Relaxed structures: MgTaN2

In MgTaN2, every Ta atom was replaced by Ti or Hf. Each began in the structure of MgTaN2, and the atoms and the lattice relaxed within its symmetry.

MgTaN2 (I41/amd), relaxed in LDA (VASP):
{"group": "I4_1/amd", "origin": 2, "cell": {"a": 4.255, "c": 8.732}, "sites": [["Mg", "4b", 0, 0.25, 0.375], ["N", "8e", 0, 0.25, 0.127], ["Ta", "4a", 0, 0.25, 0.875]]}

MgHfN2 (I41/amd), relaxed in LDA (VASP):
{"group": "I4_1/amd", "origin": 2, "cell": {"a": 4.368, "c": 8.999}, "sites": [["Hf", "4a", 0, 0.25, 0.875], ["Mg", "4b", 0, 0.25, 0.375], ["N", "8e", 0, 0.25, 0.1155]]}

MgTiN2 (I41/amd), held on the lattice of MgTaN2, relaxed in r2SCAN (our DFT code):
{"group": "I4_1/amd", "origin": 2, "cell": {"a": 4.288, "c": 8.843}, "sites": [["Mg", "4b", 0, 0.25, 0.375], ["N", "8e", 0, 0.25, 0.1104], ["Ti", "4a", 0, 0.25, 0.875]]}

MgTiN2 (I41/amd), held on the lattice of MgTaN2, relaxed in PBEsol (our DFT code):
{"group": "I4_1/amd", "origin": 2, "cell": {"a": 4.28, "c": 8.801}, "sites": [["Mg", "4b", 0, 0.25, 0.375], ["N", "8e", 0, 0.25, 0.1106], ["Ti", "4a", 0, 0.25, 0.875]]}

MgTiN2 (I41/amd), held on the lattice of MgTaN2, relaxed in LDA (VASP):
{"group": "I4_1/amd", "origin": 2, "cell": {"a": 4.255, "c": 8.732}, "sites": [["Mg", "4b", 0, 0.25, 0.375], ["N", "8e", 0, 0.25, 0.1113], ["Ti", "4a", 0, 0.25, 0.875]]}

MgTiN2 (I41/amd), held on the lattice of MgTaN2, relaxed in HSE06 (our DFT code):
{"group": "I4_1/amd", "origin": 2, "cell": {"a": 4.273, "c": 8.835}, "sites": [["Mg", "4b", 0, 0.25, 0.375], ["N", "8e", 0, 0.25, 0.1088], ["Ti", "4a", 0, 0.25, 0.875]]}
